Relaxed structures: ZrTiSi2

Films of ZrTiSi2 with (010) faces were cut to different thicknesses. Each has the bulk's composition, and bare surfaces. Indices refer to the conventional cell of the ordered crystal (P21/m). The in-plane lattice was held at the bulk's, and all atoms relaxed.

The (010) surface of ZrTiSi2 (P21/m), 3.7 Å film, relaxed in PBEsol (GPAW):
8
Lattice="6.7346 0.0022 0 -0.1106 5.1371 0 0 0 14.8481" pbc="T T F"
Si 3.017 0.508 6.388
Si 6.556 2.01 6.381
Zr 5.441 4.528 6.488
Ti 2.123 3.171 6.878
Ti 4.501 1.969 7.97
Zr 1.183 0.611 8.36
Si 0.068 3.13 8.467
Si 3.607 4.632 8.46

The (010) surface of ZrTiSi2 (P21/m), 5.5 Å film, relaxed in PBEsol (GPAW):
12
Lattice="6.7346 0.0022 0 -0.1106 5.1371 0 0 0 16.6962" pbc="T T F"
Si 3.087 0.595 6.402
Si 6.433 1.997 6.4
Zr 5.432 4.535 6.528
Ti 2.119 3.144 6.77
Zr 1.174 0.636 8.348
Ti 4.477 1.985 8.348
Si 0.162 3.268 8.348
Si 3.562 4.449 8.348
Ti 2.119 3.144 9.926
Zr 5.432 4.535 10.168
Si 3.087 0.595 10.294
Si 6.433 1.997 10.297

The (010) surface of ZrTiSi2 (P21/m), 7.4 Å film, relaxed in PBEsol (GPAW):
16
Lattice="6.7346 0.0022 0 -0.1106 5.1371 0 0 0 18.5443" pbc="T T F"
Si 3.116 0.532 6.423
Si 6.464 2.009 6.416
Zr 5.459 4.526 6.576
Ti 2.148 3.117 6.735
Zr 1.195 0.647 8.312
Ti 4.529 1.931 8.281
Si 0.244 3.268 8.359
Si 3.536 4.377 8.371
Si 3.088 0.763 10.173
Si 6.38 1.871 10.185
Zr 5.429 4.492 10.232
Ti 2.095 3.208 10.263
Ti 4.476 2.022 11.809
Zr 1.165 0.614 11.968
Si 0.16 3.131 12.128
Si 3.508 4.608 12.121
